Relaxed structures: TlAlPAs

In TlAlPAs, one P atom in 8 was replaced by Si or Sn. All runs used one cell of 32 atoms, in which the atoms and the lattice relaxed.

Si substituting for P in TlAlPAs (Pmm2), 1 in 8, relaxed in PBEsol (VASP):
{"group": "Fmm2", "cell": {"a": 16.388, "b": 16.548, "c": 11.756}, "sites": [["Al", "8d", 0.1238, 0, 0.1298], ["Al", "8d", 0.1312, 0, 0.6267], ["Al", "16e", 0.124, 0.2497, 0.1306], ["As", "16e", 0.123, 0.1253, 0.015], ["As", "16e", 0.1266, 0.1259, 0.5137], ["P", "4a", 0, 0, 0.2381], ["P", "8b", 0.25, 0.25, 0.2356], ["P", "8c", 0, 0.2498, 0.2396], ["P", "8d", 0.2473, 0, 0.2388], ["Si", "4a", 0, 0, 0.7268], ["Tl", "8c", 0, 0.119, 0.8654], ["Tl", "8c", 0, 0.1246, 0.3722], ["Tl", "16e", 0.2479, 0.1262, 0.8704]]}

Sn substituting for P in TlAlPAs (Pmm2), 1 in 8, relaxed in PBEsol (VASP):
{"group": "Fmm2", "cell": {"a": 16.53, "b": 16.597, "c": 11.817}, "sites": [["Al", "8d", 0.1226, 0, 0.1305], ["Al", "8d", 0.1419, 0, 0.6196], ["Al", "16e", 0.1242, 0.2498, 0.1316], ["As", "16e", 0.1249, 0.1256, 0.0167], ["As", "16e", 0.1274, 0.1268, 0.5121], ["P", "4a", 0, 0, 0.2378], ["P", "8b", 0.25, 0.25, 0.2343], ["P", "8c", 0, 0.2483, 0.2396], ["P", "8d", 0.2439, 0, 0.2407], ["Sn", "4a", 0, 0, 0.7196], ["Tl", "8c", 0, 0.1235, 0.3727], ["Tl", "8c", 0, 0.1247, 0.8735], ["Tl", "16e", 0.2476, 0.1276, 0.8697]]}
